Relaxed structures: Ca2PtRhSi2

Biaxial strain was applied to Ca2PtRhSi2 in the (001) plane. Positive strain is tensile. Indices refer to the conventional cell of the ordered crystal (P21/m). On the tetragonal axes of the simpler crystal in which Pt and Rh aren't told apart, (001) is of the type {100}. The atoms and the rest of the lattice relaxed, so that the only stress is the imposed one.

Ca2PtRhSi2 (P21/m), relaxed in r2SCAN (VASP):
{"group": "P2_1/m", "cell": {"a": 7.25, "b": 4.047, "c": 8.103, "beta": 90.03}, "sites": [["Ca", "2e", 0.3313, 0.25, 0.1231], ["Ca", "2e", 0.3335, 0.25, 0.6274], ["Pt", "2e", 0.0013, 0.25, 0.3766], ["Rh", "2e", 0.0008, 0.75, 0.1275], ["Si", "2e", 0.1845, 0.75, 0.8794], ["Si", "2e", 0.2003, 0.75, 0.3711]]}

Ca2PtRhSi2 (P21/m), relaxed in PBEsol (VASP):
{"group": "P2_1/m", "cell": {"a": 7.189, "b": 4.014, "c": 8.033, "beta": 90.03}, "sites": [["Ca", "2e", 0.334, 0.25, 0.123], ["Ca", "2e", 0.336, 0.25, 0.6275], ["Pt", "2e", 0.0012, 0.25, 0.3767], ["Rh", "2e", 0.0007, 0.75, 0.1275], ["Si", "2e", 0.187, 0.75, 0.8796], ["Si", "2e", 0.2023, 0.75, 0.3709]]}

Ca2PtRhSi2 (P21/m), -1.5% biaxial strain in the (001) plane, relaxed in r2SCAN (VASP):
{"group": "P2_1/m", "cell": {"a": 7.142, "b": 3.987, "c": 8.191, "beta": 90.02}, "sites": [["Ca", "2e", 0.334, 0.25, 0.1232], ["Ca", "2e", 0.3354, 0.25, 0.6272], ["Pt", "2e", 0.0004, 0.25, 0.3764], ["Rh", "2e", 0.0021, 0.75, 0.1274], ["Si", "2e", 0.1872, 0.75, 0.8795], ["Si", "2e", 0.2035, 0.75, 0.3711]]}

Ca2PtRhSi2 (P21/m), -1.5% biaxial strain in the (001) plane, relaxed in PBEsol (VASP):
{"group": "P2_1/m", "cell": {"a": 7.081, "b": 3.953, "c": 8.122, "beta": 90.02}, "sites": [["Ca", "2e", 0.3366, 0.25, 0.1231], ["Ca", "2e", 0.3378, 0.25, 0.6272], ["Pt", "2e", 0.0001, 0.75, 0.6235], ["Rh", "2e", 0.0023, 0.75, 0.1274], ["Si", "2e", 0.1899, 0.75, 0.8796], ["Si", "2e", 0.2055, 0.75, 0.3709]]}

Ca2PtRhSi2 (P21/m), -0.75% biaxial strain in the (001) plane, relaxed in r2SCAN (VASP):
{"group": "P2_1/m", "cell": {"a": 7.196, "b": 4.017, "c": 8.146, "beta": 90.02}, "sites": [["Ca", "2e", 0.3326, 0.25, 0.1232], ["Ca", "2e", 0.3345, 0.25, 0.6273], ["Pt", "2e", 0.0009, 0.25, 0.3765], ["Rh", "2e", 0.0014, 0.75, 0.1274], ["Si", "2e", 0.1859, 0.75, 0.8795], ["Si", "2e", 0.2019, 0.75, 0.3711]]}

Ca2PtRhSi2 (P21/m), -0.75% biaxial strain in the (001) plane, relaxed in PBEsol (VASP):
{"group": "P2_1/m", "cell": {"a": 7.135, "b": 3.983, "c": 8.077, "beta": 90.02}, "sites": [["Ca", "2e", 0.3353, 0.25, 0.123], ["Ca", "2e", 0.3369, 0.25, 0.6274], ["Pt", "2e", 0.0005, 0.25, 0.3766], ["Rh", "2e", 0.0015, 0.75, 0.1275], ["Si", "2e", 0.1885, 0.75, 0.8796], ["Si", "2e", 0.2039, 0.75, 0.3709]]}

Ca2PtRhSi2 (P21/m), +0.75% biaxial strain in the (001) plane, relaxed in r2SCAN (VASP):
{"group": "P2_1/m", "cell": {"a": 7.305, "b": 4.078, "c": 8.062, "beta": 90.03}, "sites": [["Ca", "2e", 0.3298, 0.25, 0.1231], ["Ca", "2e", 0.3325, 0.25, 0.6274], ["Pt", "2e", 0.0017, 0.25, 0.3767], ["Rh", "2e", 0.0002, 0.75, 0.1275], ["Si", "2e", 0.183, 0.75, 0.8794], ["Si", "2e", 0.1986, 0.75, 0.3711]]}

Ca2PtRhSi2 (P21/m), +0.75% biaxial strain in the (001) plane, relaxed in PBEsol (VASP):
{"group": "P2_1/m", "cell": {"a": 7.243, "b": 4.044, "c": 7.991, "beta": 90.02}, "sites": [["Ca", "2e", 0.3326, 0.25, 0.1229], ["Ca", "2e", 0.335, 0.25, 0.6275], ["Pt", "2e", 0.0018, 0.25, 0.3768], ["Rh", "2e", 0, 0.25, 0.8724], ["Si", "2e", 0.1856, 0.75, 0.8795], ["Si", "2e", 0.2007, 0.75, 0.3709]]}

Ca2PtRhSi2 (P21/m), +1.5% biaxial strain in the (001) plane, relaxed in r2SCAN (VASP):
{"group": "P2_1/m", "cell": {"a": 7.359, "b": 4.108, "c": 8.023, "beta": 90.02}, "sites": [["Ca", "2e", 0.3284, 0.25, 0.1231], ["Ca", "2e", 0.3313, 0.25, 0.6274], ["Pt", "2e", 0.0022, 0.25, 0.3767], ["Rh", "2e", 0.0004, 0.25, 0.8724], ["Si", "2e", 0.1816, 0.75, 0.8794], ["Si", "2e", 0.1969, 0.75, 0.3711]]}

Ca2PtRhSi2 (P21/m), +1.5% biaxial strain in the (001) plane, relaxed in PBEsol (VASP):
{"group": "P2_1/m", "cell": {"a": 7.297, "b": 4.074, "c": 7.95, "beta": 90.02}, "sites": [["Ca", "2e", 0.3312, 0.25, 0.1228], ["Ca", "2e", 0.3339, 0.25, 0.6276], ["Pt", "2e", 0.0024, 0.25, 0.3769], ["Rh", "2e", 0.0008, 0.25, 0.8723], ["Si", "2e", 0.1843, 0.75, 0.8795], ["Si", "2e", 0.1991, 0.75, 0.3709]]}

Ca2PtRhSi2 (P21/m), +1.5% biaxial strain in the (001) plane, other dimensions held, relaxed in r2SCAN (VASP):
{"group": "P2_1/m", "cell": {"a": 7.359, "b": 4.108, "c": 8.103, "beta": 90.03}, "sites": [["Ca", "2e", 0.3271, 0.25, 0.1231], ["Ca", "2e", 0.3301, 0.25, 0.6274], ["Pt", "2e", 0.0017, 0.25, 0.3767], ["Rh", "2e", 0.0002, 0.75, 0.1276], ["Si", "2e", 0.1805, 0.75, 0.8794], ["Si", "2e", 0.1963, 0.75, 0.3711]]}

Ca2PtRhSi2 (P21/m), +1.5% biaxial strain in the (001) plane, other dimensions held, relaxed in PBEsol (VASP):
{"group": "P2_1/m", "cell": {"a": 7.297, "b": 4.074, "c": 8.033, "beta": 90.03}, "sites": [["Ca", "2e", 0.33, 0.25, 0.1229], ["Ca", "2e", 0.3328, 0.25, 0.6275], ["Pt", "2e", 0.0018, 0.25, 0.3768], ["Rh", "2e", 0.0001, 0.25, 0.8723], ["Si", "2e", 0.1833, 0.75, 0.8795], ["Si", "2e", 0.1985, 0.75, 0.3709]]}
